Computed properties of Mg3Cd3SeTe5 (Cm)

This crystal was derived from Cd6SeTe5 (Cm; itself made from CdTe by substitution) by replacing 50% of the Cd by Mg in an ordered pattern.

Method
VASP relaxed the cell in PBEsol, with PBE PAW potentials (Mg, Se, Cd, Te), a 450 eV cutoff, Gaussian smearing of 0.02 eV. That geometry also served for the hybrid HSE06@PBE (GPAW).

Computing times, on virtual CPUs of a shared server
Method | k-points | One run
PBEsol (VASP) | 5×5×3 | not given
r2SCAN (GPAW) | 5×5×3 | 12 min on 8 CPUs
HSE06@PBE (GPAW) | 3×3×2 | 6.8 min on 4 CPUs
One run is the wall time to compute the 12-atom cell from scratch, at fixed geometry with those k-points, plus any analysis of its bands, orbitals and charges, which differs between methods.

Spin-orbit coupling is left out of the properties listed below, though the crystal holds Te.

Structure
data_Mg3Cd3SeTe5
_symmetry_space_group_name_H-M 'Cm'
_symmetry_Int_Tables_number 8
_cell_length_a 23.46
_cell_length_b 4.528
_cell_length_c 7.373
_cell_angle_alpha 90
_cell_angle_beta 90.06
_cell_angle_gamma 90
loop_
_atom_site_label
_atom_site_fract_x
_atom_site_fract_y
_atom_site_fract_z
Se1 0.4418 0 0.6162
Mg1 0.1101 0 0.0037
Cd1 0.5497 0 0.5041
Cd2 0.7786 0 0.0019
Mg2 0.2227 0 0.5071
Cd3 0.4436 0 0.9773
Mg3 0.896 0 0.5106
Te1 0.1094 0 0.6269
Te2 0.5541 0 0.1229
Te3 0.7817 0 0.6213
Te4 0.2212 0 0.1301
Te5 0.8912 0 0.1279

Properties
Property | Method and value
Band gap (eV) | PBEsol gives 1.38, HSE06@PBE gives 2.22
Formation energy (eV/atom) | PBEsol gives −0.636
Volume per atom (Å³) | PBEsol gives 32.64

In PBEsol the gap is direct; the valence edge is mainly Te p; the conduction edge is mainly Te s and Cd s.

Stability
At 0 K, the machine-learned potential MACE-MPA-0+D3(BJ) finds no imaginary vibration in a supercell of 24 atoms. Its PBEsol energy of mixing from Cd6SeTe5 and Mg6SeTe5 in the Cm structure is +3 meV/atom.